Orthorhombic V3O2F4 from first principles

This crystal was built from Mn3O2F4 (Pmn21) by replacing Mn by V.

PBE: plane-wave DFT (VASP), gave the structure
PET-OMat-S: machine-learned potential, relaxed for itself

Computing times, on virtual CPUs of a shared server
Method | k-points | One run
PBE (VASP) | 3×7×7 | 3 min on 16 CPUs
PET-OMat-S | n/a | under 1 s on 1 CPU
One run is the wall time to compute the 18-atom cell from scratch, at fixed geometry with those k-points, plus any analysis of its bands, orbitals and charges, which differs between methods.

Bulk V3O2F4 was computed with parallel spins. At its relaxed geometry under PBE, one antiparallel start ends about 165 meV per magnetic atom higher, and no other order was tried.

Property | PBE | PET-OMat-S
Band gap (eV) | 0.21 | n/a
Formation energy (eV/atom) | −2.550 | n/a
Spin moment per atom (μB) | 0.78 | n/a
Volume per atom (Å³) | 11.63 | 12.12
Bulk modulus (GPa) | n/a | 119

The PBE gap is so narrow that the bands may be crossed or inverted.

At 0 K, PET-OMat-S finds no imaginary vibration in a supercell of 72 atoms.

The crystal is orthorhombic (Pmn21). Its primitive cell in extended XYZ format, in Å:
18
Lattice="9.4788 0 0 0 4.6886 0 0 0 4.7111" pbc="T T T"
O 3.174 2.604 0.9
O 6.305 2.604 0.9
O 7.913 2.085 3.255
O 1.565 2.085 3.255
F 0 2.54 0.916
F 4.739 2.148 3.272
F 7.924 0.219 1.415
F 1.554 0.219 1.415
F 4.739 0.281 1.476
F 0 4.407 3.831
F 3.185 4.47 3.77
F 6.294 4.47 3.77
V 7.811 3.356 4.664
V 1.668 3.356 4.664
V 4.739 3.434 0.141
V 6.407 1.333 2.309
V 0 1.255 2.496
V 3.071 1.333 2.309

V has 4 F at 2.04 to 2.16 and 2 O at 1.90 to 1.93 Å.